Relaxed structures: Cs2PtF6

Films of Cs2PtF6 were cut with (10-10) or (11-20) faces. Each has the bulk's composition, and bare surfaces. The in-plane lattice was held at the bulk's, and all atoms relaxed.

The (10-10) surface of Cs2PtF6 (P-3m1), 10.7 Å film, relaxed in HSE06 (VASP):
18
Lattice="6.2883 0 0 0 5.1313 0 0 0 21.9166" pbc="T T F"
F 3.144 1.067 6.591
Cs 0 1.617 6.573
F 1.706 4.063 7.385
F 4.582 4.063 7.385
Pt 3.144 5.1 8.184
F 1.73 1.031 9.013
F 4.558 1.031 9.013
F 3.144 4.012 9.81
Cs 0 3.673 10.109
Cs 3.144 1.458 11.807
F 0 1.119 12.106
F 1.414 4.1 12.903
F 4.874 4.1 12.903
Pt 0 0.031 13.733
F 1.438 1.068 14.531
F 4.85 1.068 14.531
Cs 3.144 3.514 15.344
F 0 4.064 15.326

The (10-10) surface of Cs2PtF6 (P-3m1), 10.7 Å film, relaxed in PBEsol (GPAW):
18
Lattice="6.1854 0 0 0 5.0112 0 0 0 21.9166" pbc="T T F"
F 3.093 1.09 6.648
Cs 0 1.552 6.647
F 1.653 3.97 7.414
F 4.533 3.97 7.414
Pt 3.093 4.99 8.232
F 1.673 1.024 9.076
F 4.512 1.024 9.076
F 3.093 3.888 9.85
Cs 0 3.588 10.113
Cs 3.093 1.423 11.803
F 0 1.123 12.067
F 1.419 3.987 12.84
F 4.766 3.987 12.84
Pt 0 0.021 13.685
F 1.44 1.041 14.503
F 4.745 1.041 14.503
Cs 3.093 3.459 15.27
F 0 3.921 15.268

The (10-10) surface of Cs2PtF6 (P-3m1), 10.7 Å film, relaxed in r2SCAN (VASP):
18
Lattice="6.2298 0 0 0 4.9814 0 0 0 21.9166" pbc="T T F"
F 3.115 1.081 6.606
Cs 0 1.534 6.58
F 1.665 3.925 7.407
F 4.565 3.925 7.407
Pt 3.115 4.964 8.215
F 1.686 1.046 9.049
F 4.544 1.046 9.049
F 3.115 3.876 9.857
Cs 0 3.54 10.102
Cs 3.115 1.442 11.814
F 0 1.105 12.059
F 1.429 3.935 12.867
F 4.801 3.935 12.867
Pt 0 0.017 13.701
F 1.45 1.056 14.51
F 4.78 1.056 14.51
Cs 3.115 3.448 15.337
F 0 3.9 15.311

The (10-10) surface of Cs2PtF6 (P-3m1), 10.7 Å film, relaxed in LDA (SIESTA):
18
Lattice="6.0396 0 0 0 4.77 0 0 0 21.9166" pbc="T T F"
F 3.02 1.08 6.73
Cs 0 1.444 6.733
F 1.579 3.745 7.514
F 4.46 3.745 7.514
Pt 3.02 4.76 8.317
F 1.601 1.031 9.144
F 4.438 1.031 9.144
F 3.02 3.685 9.942
Cs 0 3.403 10.124
Cs 3.02 1.367 11.792
F 0 1.085 11.975
F 1.419 3.739 12.772
F 4.621 3.739 12.772
Pt 0 0.01 13.599
F 1.441 1.025 14.403
F 4.599 1.025 14.403
Cs 3.02 3.326 15.183
F 0 3.69 15.186
